Relaxed structures: Au3InSnBi

In Au3InSnBi, every Au atom was replaced by Cu, Pd or Ag. Each began in the structure of Au3InSnBi, and the atoms and the lattice relaxed within its symmetry.

Au3InSnBi (R3), relaxed in PBEsol (GPAW):
{"group": "R3", "cell": {"a": 6.502, "c": 11.186}, "sites": [["Au", "9b", 0.0762, 0.6688, 0.8346], ["Bi", "3a", 0, 0, 0.6624], ["In", "3a", 0, 0, 0.3765], ["Sn", "3a", 0, 0, 0.9572]]}

Cu3InSnBi (R3), relaxed in PBEsol (GPAW):
{"group": "R3", "cell": {"a": 6.063, "c": 10.927}, "sites": [["Bi", "3a", 0, 0, 0.6619], ["Cu", "9b", 0.0984, 0.6766, 0.8344], ["In", "3a", 0, 0, 0.3754], ["Sn", "3a", 0, 0, 0.9593]]}

Pd3InSnBi (R3), relaxed in PBEsol (GPAW):
{"group": "R3", "cell": {"a": 6.214, "c": 10.826}, "sites": [["Bi", "3a", 0, 0, 0.6622], ["In", "3a", 0, 0, 0.3653], ["Pd", "9b", 0.0664, 0.6741, 0.8339], ["Sn", "3a", 0, 0, 0.9707]]}

Ag3InSnBi (R3), relaxed in PBEsol (GPAW):
{"group": "R3", "cell": {"a": 5.792, "c": 13.474}, "sites": [["Ag", "9b", 0.1438, 0.8096, 0.8346], ["Bi", "3a", 0, 0, 0.6251], ["In", "3a", 0, 0, 0.3698], ["Sn", "3a", 0, 0, 0.0013]]}

Cu3InSnBi (R3), held on the lattice of Au3InSnBi, relaxed in r2SCAN (VASP):
{"group": "R3", "cell": {"a": 6.584, "c": 11.209}, "sites": [["Bi", "3a", 0, 0, 0.6375], ["Cu", "9b", 0.022, 0.785, 0.1754], ["In", "3a", 0, 0, 0.3741], ["Sn", "3a", 0, 0, 0.9623]]}

Cu3InSnBi (R3), held on the lattice of Au3InSnBi, relaxed in PBEsol (GPAW):
{"group": "R3", "cell": {"a": 6.503, "c": 11.184}, "sites": [["Bi", "3a", 0, 0, 0.6443], ["Cu", "9b", 0.0124, 0.7766, 0.1737], ["In", "3a", 0, 0, 0.3746], ["Sn", "3a", 0, 0, 0.9601]]}
